Relaxed structures: Hf3Ir5

In Hf3Ir5, a fraction x of the Hf atoms was replaced by Ta. Every composition used one cell of 16 atoms with 6 of these sites, and the atoms and the lattice relaxed.

Hf2TaIr5 (Pbam), relaxed in PBEsol:
{"group": "Pbam", "cell": {"a": 5.58, "b": 11.038, "c": 4.122}, "sites": [["Hf", "4h", 0.1865, 0.3571, 0.5], ["Ir", "2c", 0, 0.5, 0], ["Ir", "4g", 0.0548, 0.7578, 0], ["Ir", "4h", 0.206, 0.1091, 0.5], ["Ta", "2a", 0, 0, 0]]}

Hf3Ta3Ir10 (P2/m), relaxed in PBEsol:
{"group": "P2/m", "cell": {"a": 5.607, "b": 4.016, "c": 11.157, "beta": 90.04}, "sites": [["Hf", "1g", 0.5, 0, 0.5], ["Hf", "2n", 0.301, 0.5, 0.139], ["Ir", "1c", 0, 0, 0.5], ["Ir", "1d", 0.5, 0, 0], ["Ir", "2m", 0.0309, 0, 0.2504], ["Ir", "2m", 0.4588, 0, 0.7438], ["Ir", "2n", 0.2161, 0.5, 0.8812], ["Ir", "2n", 0.2681, 0.5, 0.3836], ["Ta", "1a", 0, 0, 0], ["Ta", "2n", 0.1997, 0.5, 0.6412]]}

HfTa5Ir10 (P2/m), relaxed in PBEsol:
{"group": "P2/m", "cell": {"a": 5.586, "b": 3.951, "c": 11.16, "beta": 90.69}, "sites": [["Hf", "1a", 0, 0, 0], ["Ir", "1c", 0, 0, 0.5], ["Ir", "1d", 0.5, 0, 0], ["Ir", "2m", 0.0216, 0, 0.7499], ["Ir", "2m", 0.4814, 0, 0.2505], ["Ir", "2n", 0.2364, 0.5, 0.1241], ["Ir", "2n", 0.264, 0.5, 0.6212], ["Ta", "1g", 0.5, 0, 0.5], ["Ta", "2n", 0.2173, 0.5, 0.3669], ["Ta", "2n", 0.291, 0.5, 0.8607]]}

Ta3Ir5 (Pbam), relaxed in PBEsol:
{"group": "Pbam", "cell": {"a": 5.565, "b": 11.136, "c": 3.931}, "sites": [["Ir", "2c", 0, 0.5, 0], ["Ir", "4g", 0.0166, 0.7509, 0], ["Ir", "4h", 0.237, 0.1224, 0.5], ["Ta", "2a", 0, 0, 0], ["Ta", "4h", 0.2193, 0.3658, 0.5]]}
